Relaxed structures: Al2AsSb

Shear strain was applied to Al2AsSb between [1-100] and [0001]. The strain is the decrease of the right angle between them, in hundredths of a radian. Indices refer to the conventional cell of the ordered crystal (R3m). On the cubic axes of the simpler crystal in which As and Sb aren't told apart, [0001] is of the type <111> and [1-100] is of the type <211>. Only the atoms relaxed in the strained cells.

Al2AsSb (R3m), +1.5% shear strain between [1-100] and [0001], relaxed in LDA (VASP):
{"group": "Cm", "cell": {"a": 7.208, "b": 4.162, "c": 7.192, "beta": 108.66}, "sites": [["Al", "2a", 0.0061, 0.5, 0.5159], ["Al", "2a", 0.4946, 0.5, 0.983], ["As", "2a", 0.3745, 0.5, 0.6235], ["Sb", "2a", 0.3748, 0, 0.1277]]}

Al2AsSb (R3m), +3% shear strain between [1-100] and [0001], relaxed in LDA (VASP):
{"group": "Cm", "cell": {"a": 7.209, "b": 4.162, "c": 7.158, "beta": 107.89}, "sites": [["Al", "2a", 0.007, 0.5, 0.5158], ["Al", "2a", 0.4948, 0.5, 0.983], ["As", "2a", 0.3746, 0.5, 0.6235], ["Sb", "2a", 0.3736, 0, 0.1277]]}

Al2AsSb (R3m), +4.5% shear strain between [1-100] and [0001], relaxed in LDA (VASP):
{"group": "Cm", "cell": {"a": 7.21, "b": 4.162, "c": 7.125, "beta": 107.12}, "sites": [["Al", "2a", 0.0079, 0.5, 0.5158], ["Al", "2a", 0.4949, 0.5, 0.9829], ["As", "2a", 0.3748, 0.5, 0.6235], ["Sb", "2a", 0.3724, 0, 0.1278]]}
